Relaxed structures: MnFeAu4Zn2

In MnFeAu4Zn2, every Fe atom was replaced by Li, Mg or Ti. Each began in the structure of MnFeAu4Zn2, and the atoms and the lattice relaxed within its symmetry.

MnFeAu4Zn2 (P4/mmm), spin-polarized, relaxed in PBEsol (VASP):
{"group": "P4/mmm", "cell": {"a": 4.297, "c": 6.571}, "sites": [["Au", "4i", 0, 0.5, 0.2534], ["Fe", "1d", 0.5, 0.5, 0.5], ["Mn", "1a", 0, 0, 0], ["Zn", "1b", 0, 0, 0.5], ["Zn", "1c", 0.5, 0.5, 0]]}

LiMnAu4Zn2 (P4/mmm), spin-polarized, not the ground state, relaxed in PBEsol (VASP):
{"group": "P4/mmm", "cell": {"a": 4.458, "c": 6.085}, "sites": [["Au", "4i", 0, 0.5, 0.2529], ["Li", "1d", 0.5, 0.5, 0.5], ["Mn", "1a", 0, 0, 0], ["Zn", "1b", 0, 0, 0.5], ["Zn", "1c", 0.5, 0.5, 0]]}

MgMnAu4Zn2 (P4/mmm), spin-polarized, relaxed in PBEsol (VASP):
{"group": "P4/mmm", "cell": {"a": 4.477, "c": 6.303}, "sites": [["Au", "4i", 0, 0.5, 0.2446], ["Mg", "1d", 0.5, 0.5, 0.5], ["Mn", "1a", 0, 0, 0], ["Zn", "1b", 0, 0, 0.5], ["Zn", "1c", 0.5, 0.5, 0]]}

TiMnAu4Zn2 (P4/mmm), spin-polarized, relaxed in PBEsol (VASP):
{"group": "P4/mmm", "cell": {"a": 4.561, "c": 6.029}, "sites": [["Au", "4i", 0, 0.5, 0.2507], ["Mn", "1a", 0, 0, 0], ["Ti", "1d", 0.5, 0.5, 0.5], ["Zn", "1b", 0, 0, 0.5], ["Zn", "1c", 0.5, 0.5, 0]]}

LiMnAu4Zn2 (P4/mmm), held on the lattice of MnFeAu4Zn2, spin-polarized, relaxed in r2SCAN (VASP):
{"group": "P4/mmm", "cell": {"a": 4.351, "c": 6.65}, "sites": [["Au", "4i", 0, 0.5, 0.2553], ["Li", "1d", 0.5, 0.5, 0.5], ["Mn", "1a", 0, 0, 0], ["Zn", "1b", 0, 0, 0.5], ["Zn", "1c", 0.5, 0.5, 0]]}

LiMnAu4Zn2 (P4/mmm), held on the lattice of MnFeAu4Zn2, spin-polarized, relaxed in PBEsol (VASP):
{"group": "P4/mmm", "cell": {"a": 4.297, "c": 6.571}, "sites": [["Au", "4i", 0, 0.5, 0.2534], ["Li", "1d", 0.5, 0.5, 0.5], ["Mn", "1a", 0, 0, 0], ["Zn", "1b", 0, 0, 0.5], ["Zn", "1c", 0.5, 0.5, 0]]}
